Relaxed structures: CaGaGe

In CaGaGe, one Ge atom in 12 was replaced by Al, Si or As. All runs used one cell of 36 atoms, in which the atoms and the lattice relaxed.

Al substituting for Ge in CaGaGe (P63/mmc), 1 in 12, relaxed in PBEsol (GPAW):
{"group": "P31m", "cell": {"a": 7.325, "c": 16.9}, "sites": [["Al", "1a", 0, 0, 0.3847], ["Ca", "3c", 0, 0.3316, 0.75], ["Ca", "3c", 0, 0.3327, 0.9998], ["Ca", "3c", 0, 0.3334, 0.2505], ["Ca", "3c", 0, 0.3386, 0.5002], ["Ga", "1a", 0, 0, 0.6536], ["Ga", "1a", 0, 0, 0.8448], ["Ga", "2b", "1/3", "2/3", 0.6559], ["Ga", "2b", "1/3", "2/3", 0.8442], ["Ga", "3c", 0, 0.6658, 0.1541], ["Ga", "3c", 0, 0.6668, 0.3499], ["Ge", "1a", 0, 0, 0.1116], ["Ge", "2b", "1/3", "2/3", 0.1101], ["Ge", "2b", "1/3", "2/3", 0.3862], ["Ge", "3c", 0, 0.6663, 0.888], ["Ge", "3c", 0, 0.6665, 0.6118]]}

Si substituting for Ge in CaGaGe (P63/mmc), 1 in 12, relaxed in PBEsol (GPAW):
{"group": "P31m", "cell": {"a": 7.302, "c": 16.854}, "sites": [["Ca", "3c", 0, 0.3307, 0.4994], ["Ca", "3c", 0, 0.3334, 0.7498], ["Ca", "3c", 0, 0.3334, 0.0003], ["Ca", "3c", 0, 0.3341, 0.2505], ["Ga", "1a", 0, 0, 0.6544], ["Ga", "1a", 0, 0, 0.8451], ["Ga", "2b", "1/3", "2/3", 0.6543], ["Ga", "2b", "1/3", "2/3", 0.8451], ["Ga", "3c", 0, 0.667, 0.1551], ["Ga", "3c", 0, 0.6694, 0.3465], ["Ge", "1a", 0, 0, 0.1115], ["Ge", "2b", "1/3", "2/3", 0.1119], ["Ge", "2b", "1/3", "2/3", 0.3888], ["Ge", "3c", 0, 0.6663, 0.6111], ["Ge", "3c", 0, 0.6667, 0.8886], ["Si", "1a", 0, 0, 0.3849]]}

As substituting for Ge in CaGaGe (P63/mmc), 1 in 12, relaxed in PBEsol (GPAW):
{"group": "P31m", "cell": {"a": 7.313, "c": 16.907}, "sites": [["As", "1a", 0, 0, 0.6156], ["Ca", "3c", 0, 0.6662, 0.2499], ["Ca", "3c", 0, 0.6665, 0.0004], ["Ca", "3c", 0, 0.6679, 0.499], ["Ca", "3c", 0, 0.6702, 0.7501], ["Ga", "1a", 0, 0, 0.154], ["Ga", "1a", 0, 0, 0.345], ["Ga", "2b", "1/3", "2/3", 0.154], ["Ga", "2b", "1/3", "2/3", 0.346], ["Ga", "3c", 0, 0.3343, 0.8471], ["Ga", "3c", 0, 0.3423, 0.6552], ["Ge", "1a", 0, 0, 0.8881], ["Ge", "2b", "1/3", "2/3", 0.6076], ["Ge", "2b", "1/3", "2/3", 0.8885], ["Ge", "3c", 0, 0.3329, 0.3888], ["Ge", "3c", 0, 0.3333, 0.1112]]}
